Relaxed structures: Ta2B

In Ta2B, every Ta atom was replaced by Fe or Nb. Each began in the structure of Ta2B, and the atoms and the lattice relaxed within its symmetry.

Nb2B (I4/mcm), unstable to distortion according to a learned potential, relaxed in PBEsol (VASP):
{"group": "I4/mcm", "cell": {"a": 5.745, "c": 4.878}, "sites": [["B", "4a", 0, 0, 0.25], ["Nb", "8h", 0.1672, 0.3328, 0.5]]}
